RuPd3Ir2Si3 (Ima2)

RuPd3Ir2Si3 was derived from RuPd3Ni2Si3 (Amm2; itself made from PdNiSi by substitution) by replacing Ni by Ir, then rearranging the Ir and Ru atoms into a pattern of space group Ima2.

How was it computed?
We optimised the atoms and lattice with plane-wave r2SCAN in our DFT code, keeping the symmetry. We then ran the hybrid HSE06 (our DFT code) on the result. For comparison we relaxed it with PBEsol (our DFT code).

Computing times, on virtual CPUs of a shared AMD EPYC server
Method | k-points | One run
r2SCAN (our DFT code) | 5×5×5 | 2.4 min on 1 CPU
r2SCAN (VASP) | 5×5×5 | not given
PBEsol (our DFT code) | 5×5×5 | 85 s on 1 CPU
TM (VASP) | 5×5×5 | not given
HSE06 (our DFT code) | 5×5×5 | 1.7 min on 8 CPUs
HSE12s+SOC (our DFT code) | 5×5×5 | 11 min on 16 CPUs
One run is the wall time to compute the 18-atom cell from scratch, at fixed geometry with those k-points, plus any analysis of its bands, orbitals and charges, which differs between methods.

HSE06 tends to make a metal's bands too wide and its moments too large, so a GGA is often nearer to measurement. The density of states is a broadened average over interpolated bands, and can be 20% or more from the value at the Fermi level itself. The k-mesh alone can make changes of about 3% in the density of states, so its trend here is hardly resolved.

What does the calculation predict?
Property | r2SCAN | HSE06 | PBEsol
Formation energy (eV/atom) | −0.506 | n/a | −0.529
Volume per atom (Å³) | 14.08 | n/a | 13.87
Density of states within 0.4 eV of E_F (states/eV per atom) | 0.63 | 0.46 | 0.69

It has no band gap in r2SCAN, and the states at the Fermi level are mainly Ir d, Pd d and Ru d. It has none in HSE06 or HSE12s+SOC either.

What is known of its stability?
At 0 K, the machine-learned potential PET-OMat-S finds a vibration that is very soft or unstable. In r2SCAN another ordering, of space group Amm2, lies 2 meV/atom lower.

Where are the atoms?
data_RuPd3Ir2Si3
_symmetry_space_group_name_H-M 'Ima2'
_symmetry_Int_Tables_number 46
_cell_length_a 7.451
_cell_length_b 10.795
_cell_length_c 6.302
_cell_angle_alpha 90
_cell_angle_beta 90
_cell_angle_gamma 90
loop_
_atom_site_label
_atom_site_fract_x
_atom_site_fract_y
_atom_site_fract_z
Si1 0.25 0.166 0.2527
Si2 0.75 0.1674 0.2475
Si3 0 0 0.7466
Ir1 0.25 0.369 0.3842
Ru1 0.25 0.6285 0.3777
Ir2 0.75 0.0021 0.4849
Pd1 0.003 0.7066 0.0676
Pd2 0 0 0.144